Relaxed structures from a DFT study of P on Zn's site in ZnInGaO4 (R3m); ordered model

They can include metastable forms, forms that only their symmetry keeps from distorting, and reference structures, such as a clean host or a free molecule. Many lattices were held, and may come from another functional.

A supercell with the defect (9 Ga, 9 In, 36 O, 1 P and 8 Zn atoms, charge +3), relaxed in r2SCAN:
63
Lattice="-4.9757 -8.6182 0 -9.9514 0 0 3.3171 -3.8303 -8.603" pbc="T T T"
Zn -3.365 -9.585 -8.563
Zn -5.01 -6.736 -8.563
Zn -1.646 -6.694 -8.579
O -1.662 -10.967 -8.364
O -5.353 -4.573 -8.364
O 2.022 -4.577 -8.357
O -3.318 -7.659 -8.051
O 0.028 -7.646 -8.06
O -1.633 -4.768 -8.06
O -8.268 -10.517 -8.048
O -5.011 -10.53 -8.041
O -6.652 -7.691 -8.04
O -10.057 -9.626 -6.271
O -3.414 -3.897 -6.271
O -3.235 -9.631 -6.231
O -8.285 -6.604 -6.201
O -4.983 -6.605 -6.23
O 0.091 -3.874 -6.202
Ga -8.332 -10.556 -6.112
Ga -4.965 -10.546 -6.087
Ga -9.957 -7.66 -6.099
Ga -3.317 -7.66 -6.088
Ga -6.64 -7.646 -6.087
O -1.668 -6.709 -6.072
Ga -1.66 -4.792 -6.099
O -6.64 -3.834 -6.066
O -6.646 -9.583 -6.006
Ga -11.608 -10.576 -5.867
Ga -5.011 -4.766 -5.866
Ga -8.261 -4.77 -5.845
O -9.907 -7.7 -4.165
O -1.671 -4.729 -4.166
O -3.41 -1.968 -4.185
O -3.401 -7.709 -4.131
O -6.592 -7.626 -4.122
O 0.051 -1.896 -4.122
O -8.267 -4.773 -3.984
O -4.996 -4.761 -4.01
O -6.621 -1.946 -4.01
In -6.695 -9.611 -3.236
In -11.608 -6.701 -3.132
In -13.238 -9.592 -3.013
In -9.941 -9.571 -2.981
In -8.292 -6.72 -2.99
In -4.975 -6.668 -3.013
In -9.965 -3.82 -2.99
In -3.308 -3.823 -2.981
In -6.633 -3.829 -2.846
O -11.622 -8.586 -1.985
O -8.235 -8.65 -2.002
O -9.983 -5.763 -2.011
O -3.296 -5.77 -1.986
O -1.657 -2.806 -2.003
O -6.618 -5.788 -1.913
O -4.946 -2.855 -1.929
O -8.322 -2.836 -1.913
O -4.986 -8.624 -1.801
P -4.983 -8.622 -0.214
Zn -9.956 -5.746 -0.051
Zn -11.561 -8.56 -0.025
Zn -8.294 -8.578 -0.034
Zn -13.195 -5.729 -0.025
Zn -11.578 -2.893 -0.035

A supercell with the defect (25 Ga, 25 In, 100 O, 1 P and 24 Zn atoms, charge +3), relaxed in r2SCAN:
175
Lattice="-8.2929 -4.7879 8.603 0 9.5758 8.603 -8.2929 4.7879 -8.603" pbc="T T T"
O -8.293 4.788 -6.071
Ga -9.91 3.854 -5.789
Ga -6.675 3.854 -5.789
Ga -8.293 6.656 -5.789
O -9.912 3.853 -3.942
O -6.673 3.853 -3.942
O -8.293 6.658 -3.942
In -13.257 1.922 -3.098
In -3.328 1.922 -3.099
In -8.292 10.521 -3.098
In -9.949 1.897 -2.94
In -6.636 1.897 -2.94
In -11.624 4.799 -2.94
In -4.961 4.799 -2.94
In -9.968 7.668 -2.94
In -6.617 7.668 -2.94
In -8.293 4.788 -2.756
O -11.645 2.852 -1.956
O -4.94 2.852 -1.956
O -8.292 8.659 -1.956
O -8.293 2.825 -1.878
O -9.992 5.769 -1.878
O -6.593 5.769 -1.878
Zn -13.247 0.042 -0.067
Zn -3.339 0.042 -0.067
Zn -14.88 2.871 -0.067
Zn -1.705 2.871 -0.067
Zn -9.926 11.452 -0.067
Zn -6.659 11.451 -0.067
Zn -11.616 2.869 0.016
Zn -4.969 2.87 0.016
Zn -8.292 8.625 0.016
Zn -8.292 2.846 0.097
Zn -9.974 5.759 0.097
Zn -6.611 5.759 0.097
O -13.292 1.902 0.55
O -9.98 1.891 0.561
O -6.605 1.891 0.561
O -3.293 1.902 0.55
O -11.645 4.775 0.561
O -8.292 4.788 0.559
O -4.94 4.775 0.561
O -9.958 7.698 0.561
O -6.627 7.698 0.561
O -8.293 10.561 0.55
O -13.391 -0.057 2.388
O -3.195 -0.056 2.388
O -15.037 2.796 2.389
O -1.548 2.796 2.389
O -9.939 11.625 2.388
O -6.646 11.625 2.388
Ga -11.643 -0.968 2.511
Ga -8.292 -0.953 2.497
Ga -4.942 -0.968 2.511
O -9.981 -0.023 2.487
O -6.604 -0.023 2.487
Ga -13.315 1.888 2.524
Ga -9.972 1.901 2.523
Ga -6.612 1.901 2.523
Ga -3.27 1.888 2.524
O -11.657 2.845 2.509
O -4.928 2.845 2.509
O -8.292 2.855 2.479
Ga -14.953 4.764 2.511
Ga -11.632 4.776 2.523
Ga -8.292 4.788 2.528
Ga -4.952 4.777 2.523
Ga -1.632 4.764 2.511
O -13.303 5.732 2.487
O -3.282 5.732 2.487
O -9.966 5.754 2.479
O -6.619 5.754 2.479
Ga -13.264 7.659 2.497
Ga -9.952 7.686 2.523
Ga -6.632 7.686 2.523
Ga -3.32 7.659 2.497
O -11.615 8.656 2.487
O -8.292 8.673 2.509
O -4.97 8.656 2.487
Ga -11.602 10.568 2.511
Ga -8.292 10.588 2.524
Ga -4.983 10.568 2.511
O -8.293 -0.906 4.445
O -13.224 7.635 4.445
O -3.361 7.635 4.445
O -11.666 -0.925 4.461
O -4.919 -0.925 4.461
O -13.328 1.881 4.468
O -9.959 1.919 4.461
O -6.626 1.919 4.461
O -3.257 1.881 4.468
O -14.926 4.723 4.462
O -1.658 4.723 4.462
O -11.61 4.779 4.461
O -8.292 4.788 4.459
O -4.975 4.779 4.461
O -9.943 7.666 4.461
O -6.641 7.666 4.461
O -11.553 10.566 4.461
O -8.293 10.602 4.468
O -5.032 10.566 4.461
In -8.292 -2.803 5.46
In -9.959 0.019 5.527
In -6.626 0.019 5.527
In -11.612 2.871 5.526
In -8.292 2.877 5.538
In -4.973 2.871 5.526
In -13.256 5.729 5.527
In -9.947 5.743 5.538
In -6.637 5.743 5.538
In -3.329 5.729 5.527
In -14.866 8.583 5.46
In -11.589 8.615 5.527
In -8.293 8.621 5.526
In -4.996 8.615 5.527
In -1.719 8.584 5.46
O -9.941 -1.917 6.576
O -6.644 -1.917 6.576
O -11.586 0.976 6.627
O -8.292 0.959 6.593
O -4.999 0.976 6.627
O -13.241 3.842 6.627
O -9.952 3.83 6.593
O -6.633 3.83 6.593
O -3.344 3.842 6.627
O -14.924 6.713 6.576
O -11.609 6.703 6.593
O -8.292 6.704 6.593
O -4.976 6.703 6.593
O -1.661 6.713 6.576
O -9.947 9.547 6.627
O -6.638 9.547 6.627
O -13.275 9.568 6.576
O -3.31 9.568 6.576
Zn -11.583 0.96 8.606
Zn -8.292 0.971 8.553
Zn -5.002 0.96 8.606
Zn -9.945 3.834 8.556
Zn -6.64 3.834 8.556
Zn -13.253 3.852 8.606
Zn -3.332 3.852 8.606
Zn -11.598 6.697 8.553
Zn -8.292 6.696 8.556
Zn -4.987 6.697 8.553
Zn -9.962 9.552 8.606
Zn -6.623 9.552 8.606
O -8.293 -3.305 8.78
O -15.302 8.835 8.78
O -1.284 8.835 8.78
O -9.915 -0.045 9.145
O -6.67 -0.045 9.145
O -11.597 2.88 9.149
O -4.988 2.88 9.149
O -13.289 5.799 9.145
O -3.296 5.799 9.145
O -11.667 8.61 9.145
O -8.293 8.604 9.149
O -4.918 8.61 9.145
O -8.292 2.872 9.15
O -9.952 5.746 9.15
O -6.633 5.746 9.15
O -8.292 0.97 11.143
Ga -8.292 2.882 11.109
O -9.95 3.831 11.144
O -6.635 3.831 11.144
Ga -9.943 5.741 11.109
Ga -6.642 5.741 11.109
O -11.599 6.697 11.143
O -8.292 6.702 11.144
O -4.986 6.697 11.143
O -8.292 2.908 13.103
O -9.921 5.728 13.103
O -6.664 5.728 13.103
O -8.293 4.788 15.349
P -8.293 4.788 16.928

A supercell with the defect (9 Ga, 9 In, 36 O, 1 P and 8 Zn atoms, charge +3), relaxed in HSE06:
63
Lattice="-4.9688 -8.6062 0 -9.9376 0 0 3.3125 -3.825 -8.6122" pbc="T T T"
Zn -3.359 -9.576 -8.592
Zn -5.005 -6.727 -8.592
Zn -1.64 -6.683 -8.604
O -1.656 -10.954 -8.402
O -5.345 -4.563 -8.402
O 2.026 -4.567 -8.406
O -8.259 -10.505 -8.06
O -4.999 -10.519 -8.052
O -6.642 -7.675 -8.052
O -3.315 -7.65 -8.063
O 0.033 -7.638 -8.07
O -1.63 -4.757 -8.069
O -10.044 -9.616 -6.271
O -3.412 -3.892 -6.272
O -3.227 -9.621 -6.234
O -8.271 -6.59 -6.201
O -4.976 -6.592 -6.234
O 0.097 -3.869 -6.202
Ga -8.32 -10.542 -6.128
Ga -4.956 -10.532 -6.101
Ga -9.943 -7.648 -6.112
Ga -6.63 -7.634 -6.101
Ga -3.309 -7.649 -6.104
O -1.665 -6.7 -6.091
Ga -1.657 -4.788 -6.113
O -6.633 -3.831 -6.088
O -6.634 -9.569 -6.029
Ga -11.591 -10.563 -5.874
Ga -5.005 -4.758 -5.874
Ga -8.251 -4.765 -5.835
O -9.895 -7.685 -4.179
O -1.665 -4.727 -4.18
O -3.399 -1.963 -4.201
O -3.392 -7.696 -4.146
O -6.582 -7.621 -4.134
O 0.048 -1.89 -4.134
O -8.253 -4.765 -3.987
O -4.992 -4.752 -4.025
O -6.611 -1.948 -4.024
In -6.687 -9.599 -3.252
In -11.589 -6.691 -3.146
In -13.217 -9.579 -3.038
In -9.926 -9.558 -3.008
In -8.279 -6.712 -3.008
In -4.966 -6.657 -3.038
In -9.952 -3.815 -3.008
In -3.303 -3.818 -3.008
In -6.621 -3.823 -2.858
O -11.601 -8.577 -2.016
O -8.228 -8.637 -2.031
O -9.966 -5.754 -2.031
O -3.291 -5.758 -2.016
O -4.935 -2.85 -1.953
O -1.656 -2.808 -2.032
O -6.607 -5.78 -1.94
O -8.309 -2.832 -1.94
O -4.967 -8.606 -1.826
P -4.972 -8.608 -0.244
Zn -8.278 -8.565 -0.055
Zn -9.941 -5.738 -0.06
Zn -11.558 -2.886 -0.056
Zn -11.546 -8.547 -0.048
Zn -13.175 -5.723 -0.048

A supercell with the defect (9 Ga, 9 In, 36 O, 1 P and 8 Zn atoms, charge +3), relaxed in PBEsol:
63
Lattice="-4.9748 -8.6167 0 -9.9497 0 0 3.3166 -3.8296 -8.5971" pbc="T T T"
Zn -3.366 -9.581 -8.569
Zn -5.007 -6.739 -8.569
Zn -1.644 -6.692 -8.589
O -1.66 -10.951 -8.359
O -5.339 -4.579 -8.358
O 2.011 -4.583 -8.358
O -8.263 -10.513 -8.056
O -3.312 -7.655 -8.059
O 0.028 -7.642 -8.068
O -1.63 -4.769 -8.067
O -5.012 -10.528 -8.049
O -6.65 -7.692 -8.05
O -10.055 -9.625 -6.29
O -3.413 -3.898 -6.291
O -3.233 -9.63 -6.248
O -8.281 -6.601 -6.216
O -4.981 -6.604 -6.247
O 0.095 -3.874 -6.217
Ga -8.329 -10.554 -6.121
Ga -4.963 -10.545 -6.094
Ga -9.954 -7.657 -6.106
Ga -3.313 -7.658 -6.096
Ga -6.638 -7.645 -6.094
O -1.666 -6.708 -6.073
Ga -1.658 -4.793 -6.106
O -6.641 -3.835 -6.083
O -6.643 -9.582 -6.006
Ga -11.605 -10.575 -5.885
Ga -5.011 -4.765 -5.885
Ga -8.261 -4.771 -5.846
O -9.902 -7.699 -4.172
O -1.668 -4.726 -4.173
O -3.41 -1.969 -4.194
O -3.399 -7.707 -4.138
O -6.591 -7.622 -4.128
O 0.054 -1.898 -4.129
O -8.265 -4.773 -3.987
O -4.994 -4.759 -4.025
O -6.619 -1.946 -4.024
In -6.693 -9.609 -3.25
In -11.604 -6.7 -3.144
In -13.233 -9.591 -3.023
In -9.939 -9.569 -2.992
In -8.288 -6.72 -2.995
In -4.972 -6.665 -3.024
In -9.963 -3.819 -2.995
In -3.307 -3.823 -2.993
In -6.629 -3.828 -2.862
O -8.232 -8.651 -2.012
O -11.618 -8.585 -1.996
O -9.981 -5.763 -2.022
O -3.294 -5.768 -1.996
O -1.657 -2.804 -2.013
O -6.614 -5.786 -1.923
O -4.943 -2.854 -1.942
O -8.317 -2.836 -1.923
O -4.979 -8.62 -1.815
P -4.98 -8.62 -0.217
Zn -9.953 -5.746 -0.065
Zn -11.556 -8.558 -0.036
Zn -8.288 -8.577 -0.044
Zn -13.191 -5.726 -0.037
Zn -11.574 -2.888 -0.045
